Relaxed structures: MgHg2S3

Films of MgHg2S3 with (010) faces were cut to different thicknesses. Each has the bulk's composition, and bare surfaces. Indices refer to the conventional cell of the ordered crystal (Imm2). On the cubic axes of the simpler crystal in which Mg and Hg aren't told apart, (010) is of the type {110}. The in-plane lattice was held at the bulk's, and all atoms relaxed.

The (010) surface of MgHg2S3 (Imm2), 6.1 Å film, relaxed in HSE06 (our DFT code):
6
Lattice="4.1432 0 0 -0.0001 5.8065 0 0 0 17.0542" pbc="T T F"
S 2.072 4.387 6.414
Hg 0 5.601 6.882
S 0 1.753 8.527
Mg 2.072 3.089 8.527
Hg 0 5.601 10.172
S 2.072 4.387 10.64

The (010) surface of MgHg2S3 (Imm2), 6.1 Å film, relaxed in PBEsol (Quantum ESPRESSO):
6
Lattice="4.1287 0 0 -0.0001 5.7642 0 0 0 17.0542" pbc="T T F"
S 2.064 4.354 6.398
Hg 0 5.542 6.927
S 0 1.756 8.527
Mg 2.064 3.089 8.527
Hg 0 5.542 10.127
S 2.064 4.354 10.656

The (010) surface of MgHg2S3 (Imm2), 6.1 Å film, relaxed in r2SCAN (our DFT code):
6
Lattice="4.1449 0 0 -0.0001 5.8099 0 0 0 17.0542" pbc="T T F"
S 2.072 4.384 6.41
Hg 0 5.597 6.904
S 0 1.774 8.527
Mg 2.072 3.097 8.527
Hg 0 5.597 10.15
S 2.072 4.384 10.644

The (010) surface of MgHg2S3 (Imm2), 6.1 Å film, relaxed in LDA (CP2K):
6
Lattice="4.1142 0 0 -0.0001 5.7122 0 0 0 17.0542" pbc="T T F"
S 2.057 4.316 6.387
Hg 0 5.486 6.941
S 0 1.738 8.527
Mg 2.057 3.073 8.527
Hg 0 5.486 10.114
S 2.057 4.316 10.667

The (010) surface of MgHg2S3 (Imm2), 12.3 Å film, relaxed in HSE06 (our DFT code):
12
Lattice="4.1432 0 0 -0.0001 5.8065 0 0 0 23.1974" pbc="T T F"
S 2.072 4.331 6.383
Hg 0 5.503 6.974
Mg 2.072 2.977 8.41
S 0 1.664 8.548
S 2.072 4.414 10.448
Hg 0 0.122 10.64
Hg 2.072 3.026 12.557
S 0 1.51 12.749
S 2.072 4.567 14.65
Mg 0 0.074 14.787
Hg 2.072 2.6 16.223
S 0 1.427 16.815

The (010) surface of MgHg2S3 (Imm2), 12.3 Å film, relaxed in PBEsol (Quantum ESPRESSO):
12
Lattice="4.1287 0 0 -0.0001 5.7642 0 0 0 23.1974" pbc="T T F"
S 2.064 4.304 6.385
Hg 0 5.444 7.044
Mg 2.064 2.961 8.417
S 0 1.658 8.579
S 2.064 4.389 10.452
Hg 0 0.116 10.656
Hg 2.064 2.998 12.542
S 0 1.507 12.745
S 2.064 4.54 14.618
Mg 0 0.079 14.78
Hg 2.064 2.562 16.153
S 0 1.422 16.812

The (010) surface of MgHg2S3 (Imm2), 12.3 Å film, relaxed in r2SCAN (our DFT code):
12
Lattice="4.1449 0 0 -0.0001 5.8099 0 0 0 23.1974" pbc="T T F"
S 2.072 4.328 6.376
Hg 0 5.494 7.009
Mg 2.072 2.974 8.401
S 0 1.676 8.561
S 2.072 4.421 10.428
Hg 0 0.129 10.663
Hg 2.072 3.034 12.534
S 0 1.516 12.769
S 2.072 4.581 14.637
Mg 0 0.069 14.796
Hg 2.072 2.589 16.188
S 0 1.423 16.821

The (010) surface of MgHg2S3 (Imm2), 12.3 Å film, relaxed in LDA (CP2K):
12
Lattice="4.1142 0 0 -0.0001 5.7122 0 0 0 23.1974" pbc="T T F"
S 2.057 4.283 6.397
Hg 0 5.4 7.085
Mg 2.057 2.932 8.425
S 0 1.64 8.625
S 2.057 4.354 10.468
Hg 0 0.094 10.669
Hg 2.057 2.95 12.528
S 0 1.498 12.73
S 2.057 4.496 14.572
Mg 0 0.076 14.772
Hg 2.057 2.543 16.112
S 0 1.427 16.801

The (010) surface of MgHg2S3 (Imm2), 18.4 Å film, relaxed in HSE06 (our DFT code):
18
Lattice="4.1432 0 0 -0.0001 5.8065 0 0 0 29.3406" pbc="T T F"
S 2.072 4.298 6.368
Hg 0 5.475 6.944
Mg 2.072 2.955 8.404
S 0 1.639 8.515
S 2.072 4.374 10.453
Hg 0 0.08 10.583
Hg 2.072 3.005 12.604
S 0 1.493 12.688
Mg 0 0.053 14.67
S 2.072 4.533 14.67
S 0 1.493 16.653
Hg 2.072 3.005 16.737
Hg 0 0.08 18.758
S 2.072 4.374 18.888
S 0 1.639 20.826
Mg 2.072 2.955 20.936
Hg 0 5.475 22.396
S 2.072 4.298 22.973

The (010) surface of MgHg2S3 (Imm2), 18.4 Å film, relaxed in PBEsol (Quantum ESPRESSO):
18
Lattice="4.1287 0 0 -0.0001 5.7642 0 0 0 29.3406" pbc="T T F"
S 2.064 4.271 6.39
Hg 0 5.415 7.033
Mg 2.064 2.941 8.433
S 0 1.635 8.561
S 2.064 4.349 10.479
Hg 0 0.075 10.61
Hg 2.064 2.981 12.612
S 0 1.489 12.696
Mg 0 0.046 14.67
S 2.064 4.495 14.67
S 0 1.489 16.644
Hg 2.064 2.981 16.728
Hg 0 0.075 18.731
S 2.064 4.349 18.862
S 0 1.635 20.78
Mg 2.064 2.941 20.907
Hg 0 5.415 22.308
S 2.064 4.271 22.951

The (010) surface of MgHg2S3 (Imm2), 18.4 Å film, relaxed in r2SCAN (our DFT code):
18
Lattice="4.1449 0 0 -0.0001 5.8099 0 0 0 29.3406" pbc="T T F"
S 2.072 4.294 6.361
Hg 0 5.464 6.975
Mg 2.072 2.952 8.396
S 0 1.651 8.522
S 2.072 4.376 10.438
Hg 0 0.083 10.594
Hg 2.072 3.016 12.594
S 0 1.496 12.698
Mg 0 0.049 14.67
S 2.072 4.544 14.67
S 0 1.496 16.643
Hg 2.072 3.016 16.747
Hg 0 0.083 18.747
S 2.072 4.376 18.903
S 0 1.651 20.819
Mg 2.072 2.952 20.944
Hg 0 5.464 22.366
S 2.072 4.294 22.98

The (010) surface of MgHg2S3 (Imm2), 18.4 Å film, relaxed in LDA (CP2K):
18
Lattice="4.1142 0 0 -0.0001 5.7122 0 0 0 29.3406" pbc="T T F"
S 2.057 4.232 6.43
Hg 0 5.356 7.092
Mg 2.057 2.902 8.478
S 0 1.609 8.618
S 2.057 4.32 10.52
Hg 0 0.061 10.641
Hg 2.057 2.957 12.633
S 0 1.497 12.692
Mg 0 0.069 14.67
S 2.057 4.456 14.67
S 0 1.497 16.649
Hg 2.057 2.957 16.708
Hg 0 0.061 18.699
S 2.057 4.32 18.821
S 0 1.609 20.722
Mg 2.057 2.902 20.863
Hg 0 5.356 22.248
S 2.057 4.232 22.91
